Relaxed structures: TiSi

A uniaxial stress strained TiSi along [001]. Positive strain is tensile. The atoms and the rest of the lattice relaxed, so that the only stress is the imposed one.

TiSi (Cmmm), -1% uniaxial strain along [001], relaxed in PBEsol (VASP):
{"group": "Cmmm", "cell": {"a": 3.645, "b": 4.115, "c": 3.749}, "sites": [["Si", "2d", 0, 0, 0.5], ["Ti", "2b", 0, 0.5, 0]]}

TiSi (Cmmm), -2% uniaxial strain along [001], relaxed in PBEsol (VASP):
{"group": "Cmmm", "cell": {"a": 3.658, "b": 4.13, "c": 3.711}, "sites": [["Si", "2d", 0, 0, 0.5], ["Ti", "2b", 0, 0.5, 0]]}

TiSi (Cmmm), -3% uniaxial strain along [001], relaxed in PBEsol (VASP):
{"group": "Cmmm", "cell": {"a": 3.67, "b": 4.148, "c": 3.673}, "sites": [["Si", "2d", 0, 0, 0.5], ["Ti", "2b", 0, 0.5, 0]]}

TiSi (Cmmm), -3% uniaxial strain along [001], other dimensions held, relaxed in PBEsol (VASP):
{"group": "Cmmm", "cell": {"a": 3.631, "b": 4.101, "c": 3.673}, "sites": [["Si", "2d", 0, 0, 0.5], ["Ti", "2b", 0, 0.5, 0]]}
